Relaxed structures: Ga3AsSb2

One point defect at a time was put into Ga3AsSb2: Sb-on-As antisite; Ga interstitial; Sb interstitial. The perfect cell has 24 atoms. Its lattice was held, and the atoms relaxed.

A neutral Sb-on-As antisite in Ga3AsSb2 (P3m1), 24-atom cell, relaxed in PBE (VASP):
{"group": "P3m1", "cell": {"a": 8.582, "c": 10.511}, "sites": [["As", "3d", 0.3336, 0.1668, 0.2502], ["Ga", "1a", 0, 0, 0.3213], ["Ga", "1b", "1/3", "2/3", 0.9979], ["Ga", "1c", "2/3", "1/3", 0.6735], ["Ga", "3d", 0.166, 0.3319, 0.6651], ["Ga", "3d", 0.3333, 0.1667, 0.0132], ["Ga", "3d", 0.5065, 0.0131, 0.3246], ["Sb", "1a", 0, 0, 0.5752], ["Sb", "1b", "1/3", "2/3", 0.2491], ["Sb", "1c", "2/3", "1/3", 0.9261], ["Sb", "3d", 0.1649, 0.3298, 0.9192], ["Sb", "3d", 0.5016, 0.0033, 0.58]]}

A neutral Ga interstitial in Ga3AsSb2 (P3m1), 24-atom cell, relaxed in PBE (VASP):
{"group": "P3m1", "cell": {"a": 8.582, "c": 10.511}, "sites": [["As", "1c", "2/3", "1/3", 0.2397], ["As", "3d", 0.1687, 0.3375, 0.2506], ["Ga", "1a", 0, 0, 0.4119], ["Ga", "1a", 0, 0, 0.6809], ["Ga", "1b", "1/3", "2/3", 0.3179], ["Ga", "1c", "2/3", "1/3", 0.0037], ["Ga", "3d", 0.0055, 0.5028, 0.6686], ["Ga", "3d", 0.168, 0.336, 0.0146], ["Ga", "3d", 0.3454, 0.1727, 0.3157], ["Sb", "1a", 0, 0, 0.9333], ["Sb", "1b", "1/3", "2/3", 0.5736], ["Sb", "3d", 0.0021, 0.501, 0.9222], ["Sb", "3d", 0.3374, 0.1687, 0.5793]]}

A neutral Sb interstitial in Ga3AsSb2 (P3m1), 24-atom cell, relaxed in PBE (VASP):
25
Lattice="4.2909 -7.4321 0 -8.5819 0 0 0 0 -10.5109" pbc="T T T"
Ga 0.12 -7.363 -10.466
Sb 2.336 -6.084 -9.828
Sb -2.029 -6.018 -9.78
Sb -4.081 -2.464 -9.78
Sb 0.285 -2.313 -9.584
Ga -1.486 -3.336 -7.668
Ga 2.493 -5.993 -7.212
Ga -2.096 -6.1 -7.129
Ga -4.185 -2.481 -7.129
Sb -6.23 -1.12 -6.08
Sb 0.228 -5.362 -5.957
Sb -4.102 -4.846 -5.952
Sb -2.384 -0.837 -5.957
Sb -0.006 -2.481 -5.36
Ga -6.193 -1.098 -3.38
Ga 0.16 -4.955 -3.253
Ga -4.184 -4.893 -3.252
Ga -2.065 -1.1 -3.253
As -4.128 -7.367 -2.678
As -6.298 -3.608 -2.678
As -2.019 -3.643 -2.725
As 0.137 -7.353 -2.417
Ga -1.796 -3.514 -0.259
Ga -4.11 -7.373 -0.213
Ga -6.295 -3.589 -0.213
